Relaxed structures: La3Ni2Ge2

Films of La3Ni2Ge2 with (100) faces were cut to different thicknesses. Each has the bulk's composition, and bare surfaces. Indices refer to the conventional cell of the ordered crystal (Immm). The in-plane lattice was held at the bulk's, and all atoms relaxed.

The (100) surface of La3Ni2Ge2 (Immm), 4.3 Å film, relaxed in r2SCAN:
14
Lattice="17.6423 0 0 0 4.3559 0 0 0 15.1291" pbc="T T F"
La 3.141 0 6.373
La 14.501 0 6.373
Ge 6.234 0 6.607
Ge 11.408 0 6.607
Ni 1.143 2.178 6.728
La 8.821 2.178 6.712
Ni 16.5 2.178 6.728
La 0 0 8.417
Ni 7.678 0 8.401
Ni 9.964 0 8.401
Ge 2.587 2.178 8.522
Ge 15.055 2.178 8.522
La 5.68 2.178 8.756
La 11.962 2.178 8.756

The (100) surface of La3Ni2Ge2 (Immm), 4.3 Å film, relaxed in PBEsol:
14
Lattice="17.4512 0 0 0 4.288 0 0 0 15.1291" pbc="T T F"
La 3.078 0 6.412
La 14.374 0 6.412
Ge 6.158 0 6.54
Ge 11.293 0 6.54
La 8.726 2.144 6.704
Ni 1.146 2.144 6.763
Ni 16.306 2.144 6.763
La 0 0 8.425
Ni 7.58 0 8.366
Ni 9.871 0 8.366
Ge 2.567 2.144 8.589
Ge 14.884 2.144 8.589
La 5.648 2.144 8.717
La 11.803 2.144 8.717

The (100) surface of La3Ni2Ge2 (Immm), 6.4 Å film, relaxed in r2SCAN:
21
Lattice="17.6423 0 0 0 4.3559 0 0 0 17.2581" pbc="T T F"
La 3.08 0 6.46
La 14.562 0 6.46
La 8.821 2.178 6.459
Ge 6.459 0 6.555
Ge 11.184 0 6.555
Ni 1.145 2.178 6.812
Ni 16.497 2.178 6.812
La 0 0 8.629
Ni 7.684 0 8.629
Ni 9.958 0 8.629
Ge 2.639 2.178 8.629
La 5.716 2.178 8.629
La 11.926 2.178 8.629
Ge 15.003 2.178 8.629
Ni 1.145 2.178 10.447
Ni 16.497 2.178 10.447
Ge 6.459 0 10.703
Ge 11.184 0 10.703
La 3.08 0 10.798
La 14.562 0 10.798
La 8.821 2.178 10.799

The (100) surface of La3Ni2Ge2 (Immm), 6.4 Å film, relaxed in PBEsol:
21
Lattice="17.4512 0 0 0 4.288 0 0 0 17.2581" pbc="T T F"
La 3.046 0 6.48
Ge 6.36 0 6.549
Ge 11.091 0 6.549
La 14.405 0 6.48
La 8.726 2.144 6.554
Ni 1.141 2.144 6.805
Ni 16.31 2.144 6.805
La 0 0 8.629
Ni 7.578 0 8.629
Ni 9.873 0 8.629
Ge 2.609 2.144 8.629
La 5.637 2.144 8.629
La 11.814 2.144 8.629
Ge 14.842 2.144 8.629
Ni 1.141 2.144 10.453
Ni 16.31 2.144 10.453
Ge 6.36 0 10.709
Ge 11.091 0 10.709
La 8.726 2.144 10.704
La 3.046 0 10.778
La 14.405 0 10.778

The (100) surface of La3Ni2Ge2 (Immm), 10.6 Å film, relaxed in r2SCAN:
35
Lattice="17.6423 0 0 0 4.3559 0 0 0 21.5163" pbc="T T F"
La 2.982 0 6.406
La 14.66 0 6.406
La 8.821 2.178 6.54
Ge 6.408 0 6.561
Ge 11.235 0 6.561
Ni 1.135 2.178 6.686
Ni 16.507 2.178 6.686
La 0 0 8.603
Ni 7.659 0 8.616
Ni 9.984 0 8.616
Ge 2.479 2.178 8.61
La 5.649 2.178 8.578
La 11.993 2.178 8.578
Ge 15.163 2.178 8.61
La 3.142 0 10.758
Ge 6.473 0 10.758
Ge 11.169 0 10.758
La 14.5 0 10.758
Ni 1.233 2.178 10.758
La 8.821 2.178 10.758
Ni 16.409 2.178 10.758
La 0 0 12.914
Ni 7.659 0 12.901
Ni 9.984 0 12.901
Ge 2.479 2.178 12.906
La 5.649 2.178 12.938
La 11.993 2.178 12.938
Ge 15.163 2.178 12.906
Ni 1.135 2.178 14.83
Ni 16.507 2.178 14.83
Ge 6.408 0 14.955
Ge 11.235 0 14.955
La 8.821 2.178 14.976
La 2.982 0 15.11
La 14.66 0 15.11

The (100) surface of La3Ni2Ge2 (Immm), 10.6 Å film, relaxed in PBEsol:
35
Lattice="17.4512 0 0 0 4.288 0 0 0 21.5163" pbc="T T F"
La 2.965 0 6.464
La 14.486 0 6.464
Ge 6.314 0 6.579
Ge 11.137 0 6.579
Ni 1.133 2.144 6.718
La 8.726 2.144 6.678
Ni 16.318 2.144 6.718
La 0 0 8.618
Ni 7.561 0 8.639
Ni 9.89 0 8.639
Ge 2.453 2.144 8.64
La 5.567 2.144 8.615
La 11.884 2.144 8.615
Ge 14.998 2.144 8.64
La 3.127 0 10.758
Ge 6.382 0 10.758
Ge 11.069 0 10.758
La 14.325 0 10.758
Ni 1.215 2.144 10.758
La 8.726 2.144 10.758
Ni 16.236 2.144 10.758
La 0 0 12.898
Ni 7.561 0 12.877
Ni 9.89 0 12.877
Ge 2.453 2.144 12.876
La 5.567 2.144 12.901
La 11.884 2.144 12.901
Ge 14.998 2.144 12.876
Ni 1.133 2.144 14.798
La 8.726 2.144 14.838
Ni 16.318 2.144 14.798
Ge 6.314 0 14.937
Ge 11.137 0 14.937
La 2.965 0 15.053
La 14.486 0 15.053
